Relaxed structures: YAl3C3

In YAl3C3, one Al atom in 18 (3-fold site) was replaced by In, Sn or Pb. All runs used one cell of 42 atoms, in which the atoms and the lattice relaxed.

In substituting for Al (3-fold site) in YAl3C3 (P63/mmc), 1 in 18, relaxed in r2SCAN (VASP):
{"group": "P-62m", "cell": {"a": 5.967, "c": 17.3}, "sites": [["Al", "2c", "1/3", "2/3", 0], ["Al", "2e", 0, 0, 0.3849], ["Al", "3g", 0, 0.3334, 0.5], ["Al", "4h", "1/3", "2/3", 0.3848], ["Al", "6i", 0, 0.341, 0.1174], ["C", "1b", 0, 0, 0.5], ["C", "2d", "1/3", "2/3", 0.5], ["C", "2e", 0, 0, 0.158], ["C", "3f", 0, 0.3601, 0], ["C", "4h", "1/3", "2/3", 0.1588], ["C", "6i", 0, 0.3334, 0.3445], ["In", "1a", 0, 0, 0], ["Y", "6i", 0, 0.6678, 0.2513]]}

In substituting for Al (3-fold site) in YAl3C3 (P63/mmc), 1 in 18, relaxed in PBEsol (GPAW):
{"group": "P-62m", "cell": {"a": 5.961, "c": 17.225}, "sites": [["Al", "2c", "1/3", "2/3", 0], ["Al", "2e", 0, 0, 0.3836], ["Al", "3g", 0, 0.3334, 0.5], ["Al", "4h", "1/3", "2/3", 0.3835], ["Al", "6i", 0, 0.3399, 0.1185], ["C", "1b", 0, 0, 0.5], ["C", "2d", "1/3", "2/3", 0.5], ["C", "2e", 0, 0, 0.1594], ["C", "3f", 0, 0.358, 0], ["C", "4h", "1/3", "2/3", 0.16], ["C", "6i", 0, 0.3334, 0.3431], ["In", "1a", 0, 0, 0], ["Y", "6i", 0, 0.6677, 0.2512]]}

Sn substituting for Al (3-fold site) in YAl3C3 (P63/mmc), 1 in 18, relaxed in r2SCAN (VASP):
{"group": "P-62m", "cell": {"a": 5.957, "c": 17.287}, "sites": [["Al", "2c", "1/3", "2/3", 0], ["Al", "2e", 0, 0, 0.3848], ["Al", "3g", 0, 0.3333, 0.5], ["Al", "4h", "1/3", "2/3", 0.3848], ["Al", "6i", 0, 0.3427, 0.1189], ["C", "1b", 0, 0, 0.5], ["C", "2d", "1/3", "2/3", 0.5], ["C", "2e", 0, 0, 0.152], ["C", "3f", 0, 0.3533, 0], ["C", "4h", "1/3", "2/3", 0.1566], ["C", "6i", 0, 0.3337, 0.3446], ["Sn", "1a", 0, 0, 0], ["Y", "6i", 0, 0.6676, 0.2522]]}

Sn substituting for Al (3-fold site) in YAl3C3 (P63/mmc), 1 in 18, relaxed in PBEsol (GPAW):
{"group": "P-62m", "cell": {"a": 5.953, "c": 17.219}, "sites": [["Al", "2c", "1/3", "2/3", 0], ["Al", "2e", 0, 0, 0.3836], ["Al", "3g", 0, "1/3", 0.5], ["Al", "4h", "1/3", "2/3", 0.3836], ["Al", "6i", 0, 0.3421, 0.12], ["C", "1b", 0, 0, 0.5], ["C", "2d", "1/3", "2/3", 0.5], ["C", "2e", 0, 0, 0.1533], ["C", "3f", 0, 0.3519, 0], ["C", "4h", "1/3", "2/3", 0.1582], ["C", "6i", 0, 0.3337, 0.343], ["Sn", "1a", 0, 0, 0], ["Y", "6i", 0, 0.6675, 0.2521]]}

Pb substituting for Al (3-fold site) in YAl3C3 (P63/mmc), 1 in 18, relaxed in r2SCAN (VASP):
{"group": "P-62m", "cell": {"a": 5.974, "c": 17.335}, "sites": [["Al", "2c", "1/3", "2/3", 0], ["Al", "2e", 0, 0, 0.3853], ["Al", "3g", 0, 0.3334, 0.5], ["Al", "4h", "1/3", "2/3", 0.3852], ["Al", "6i", 0, 0.3451, 0.1201], ["C", "1b", 0, 0, 0.5], ["C", "2d", "1/3", "2/3", 0.5], ["C", "2e", 0, 0, 0.1551], ["C", "3f", 0, 0.3638, 0], ["C", "4h", "1/3", "2/3", 0.1578], ["C", "6i", 0, 0.3338, 0.3452], ["Pb", "1a", 0, 0, 0], ["Y", "6i", 0, 0.6683, 0.2531]]}

Pb substituting for Al (3-fold site) in YAl3C3 (P63/mmc), 1 in 18, relaxed in PBEsol (GPAW):
{"group": "P-62m", "cell": {"a": 5.97, "c": 17.26}, "sites": [["Al", "2c", "1/3", "2/3", 0], ["Al", "2e", 0, 0, 0.384], ["Al", "3g", 0, 0.3334, 0.5], ["Al", "4h", "1/3", "2/3", 0.384], ["Al", "6i", 0, 0.3442, 0.1211], ["C", "1b", 0, 0, 0.5], ["C", "2d", "1/3", "2/3", 0.5], ["C", "2e", 0, 0, 0.1562], ["C", "3f", 0, 0.3619, 0], ["C", "4h", "1/3", "2/3", 0.1593], ["C", "6i", 0, 0.3337, 0.3436], ["Pb", "1a", 0, 0, 0], ["Y", "6i", 0, 0.6681, 0.2529]]}
